Relaxed structures: FeCo7

The crystal structure of FeCo7 was changed from Fm-3m to Fmmm, P4/mmm, Cmmm or Pmmm. The composition was held, and the atoms and the lattice relaxed within each structure's symmetry.

FeCo7 (Fm-3m), spin-polarized, relaxed in r2SCAN (VASP):
{"group": "Fm-3m", "cell": {"a": 7.046}, "sites": [["Co", "4b", 0, 0, 0.5], ["Co", "24d", 0, 0.25, 0.25], ["Fe", "4a", 0, 0, 0]]}

FeCo7 (Fmmm), spin-polarized, relaxed in r2SCAN (VASP):
{"group": "Fmmm", "cell": {"a": 4.98, "b": 7.035, "c": 9.984}, "sites": [["Co", "4b", 0, 0, 0.5], ["Co", "8i", 0, 0, 0.2525], ["Co", "16j", 0.25, 0.25, 0.1266], ["Fe", "4a", 0, 0, 0]]}

FeCo7 (Fmmm), spin-polarized, relaxed in PBEsol (VASP):
{"group": "Fmmm", "cell": {"a": 4.915, "b": 6.936, "c": 9.84}, "sites": [["Co", "4b", 0, 0, 0.5], ["Co", "8i", 0, 0, 0.2522], ["Co", "16j", 0.25, 0.25, 0.1264], ["Fe", "4a", 0, 0, 0]]}

FeCo7 (P4/mmm), spin-polarized, relaxed in r2SCAN (VASP):
{"group": "P4/mmm", "cell": {"a": 4.976, "c": 3.533}, "sites": [["Co", "1c", 0.5, 0.5, 0], ["Co", "2f", 0, 0.5, 0], ["Co", "4k", 0.2529, 0.2529, 0.5], ["Fe", "1a", 0, 0, 0]]}

FeCo7 (P4/mmm), spin-polarized, relaxed in PBEsol (VASP):
{"group": "P4/mmm", "cell": {"a": 4.918, "c": 3.466}, "sites": [["Co", "1c", 0.5, 0.5, 0], ["Co", "2f", 0, 0.5, 0], ["Co", "4k", 0.2527, 0.2527, 0.5], ["Fe", "1a", 0, 0, 0]]}

FeCo7 (Cmmm), spin-polarized, relaxed in PBEsol (VASP):
{"group": "Cmmm", "cell": {"a": 4.916, "b": 9.842, "c": 3.468}, "sites": [["Co", "2b", 0, 0.5, 0], ["Co", "4i", 0, 0.253, 0], ["Co", "8q", 0.2471, 0.3736, 0.5], ["Fe", "2a", 0, 0, 0]]}
